Computed properties of BaSrSn2N4 (P2221)

This crystal was built from BaSnN2 (I-42d) by making a 2 + 2 superlattice of Ba and Sr (001) planes (on the ordered crystal's own axes).

Method
Structure relaxed by HSE06 in the program VASP. Relaxed separately: r2SCAN (VASP), the machine-learned potential PET-OMat-S and PBEsol (VASP).

Computing times, on virtual CPUs of a shared Intel Xeon server
Method | k-points | One run
HSE06 (VASP) | 3×3×2 | 10 min on 16 CPUs
PBEsol (VASP) | 4×4×3 | 4.2 min on 2 CPUs
r2SCAN (VASP) | 4×4×3 | 4.3 min on 4 CPUs
r2SCANh (VASP) | 2×2×2 | 2.9 min on 16 CPUs
PET-OMat-S | n/a | under 1 s on 1 CPU
One run is the wall time to compute the 16-atom cell from scratch, at fixed geometry with those k-points, plus any analysis of its bands, orbitals and charges, which differs between methods. Semilocal runs correct the energies, forces and stresses of HSE06 (VASP) for a coarse k-mesh, and a single run's time leaves them out.

The HSE06 k-mesh is coarse, which can put its gap about 0.05 eV off.

Structure
Orthorhombic, P2221 (No. 17), with a = 5.977 Å, b = 7.936 Å, c = 5.986 Å
N 2a (0.676, 0, 0), 2b (0.832, 1/2, 0), 4e (0.241, 0.764, 0.078)
Sn 2d (1/2, 0.121, 3/4), 2c (0, 0.629, 1/4)
Sr 2c (0, 0.111, 1/4)
Ba 2d (1/2, 0.366, 1/4)

Ba has 4 N at 2.70 Å; Sr has 4 N at 2.60 to 2.63 Å; Sn has 4 N at 2.07 Å.

Properties
Property | HSE06 | r2SCAN | PET-OMat-S | PBEsol
Band gap (eV) | 2.43 | 1.75 | n/a | 1.30
Formation energy (eV/atom) | −0.333 | −0.494 | −0.341 | −0.447
Volume per atom (Å³) | 17.74 | 17.84 | 18.47 | 17.48
Harmonic-mean electron mass (m_e) | 0.275 | 0.284 | n/a | 0.253
Harmonic-mean hole mass (m_e) | 1.13 | 1.12 | n/a | 0.96

In HSE06 the gap is nearly direct in this ordered cell; the conduction edge is mainly N s, N p and Sn s. In GPAW, PBEsol gives a formation energy of −0.406 eV/atom (while in VASP it gives −0.447 eV/atom).

Stability
At 0 K, PET-OMat-S finds it unstable, with imaginary vibration at the zone centre (down to 25i cm⁻¹).